Computed properties of Fe2CoAl (P4/mmm)

The starting structure is that of CoFe (Pm-3m), with half of the Co replaced by Al in one ordered arrangement.

Structure relaxed by PBEsol in the program VASP. Also run on that structure: LAK (VASP). Relaxed separately: the machine-learned potential MACE-MPA-0.

Computing times, on virtual CPUs of a shared server
Method | k-points | One run
PBEsol (VASP) | 15×15×7 | 2.2 min on 1 CPU
LAK (VASP) | 15×15×7 | 11 min on 2 CPUs
MACE-MPA-0 | n/a | under 1 s on 1 CPU
One run is the wall time to compute the 4-atom cell from scratch, at fixed geometry with those k-points, plus any analysis of its bands, orbitals and charges, which differs between methods.

The density of states is a broadened average over interpolated bands, and can be 20% or more from the value at the Fermi level itself. The Fermi velocity is from interpolated bands, which at times puts it 10 to 20% too low. Bulk Fe2CoAl was computed with parallel spins. At its relaxed geometry under PBEsol, the lower of two antiparallel starts ends within 15 meV per magnetic atom, so the true order is left open. The k-mesh alone can make changes of about 3% in the density of states, so its trend here is hardly resolved.

The crystal is tetragonal (P4/mmm). Its primitive cell in extended XYZ format, in Å:
4
Lattice="1.9154 0 1.9154 1.9154 0 -1.9154 0 6.1749 0" pbc="T T T"
Al 1.915 0 0
Fe 0 4.551 0
Fe 0 1.624 0
Co 1.915 3.087 0

Property | PBEsol | MACE-MPA-0 | LAK
Formation energy (eV/atom) | −0.133 | −0.135 | n/a
Spin moment per atom (μB) | 1.36 | n/a | 1.71
Volume per atom (Å³) | 11.33 | 11.91 | n/a
Bulk modulus (GPa) | n/a | 149 | n/a
Density of states at E_F (states/eV per atom) | 0.94 | n/a | 0.78
Highest phonon at Γ (cm⁻¹) | 333 | 293 | n/a
Mean Fermi velocity (10⁵ m/s) | 2.4 | n/a | 2.9

It has no band gap in PBEsol, and the states at the Fermi level are mainly Fe d.

At 0 K, PBEsol finds no imaginary vibration at the zone centre.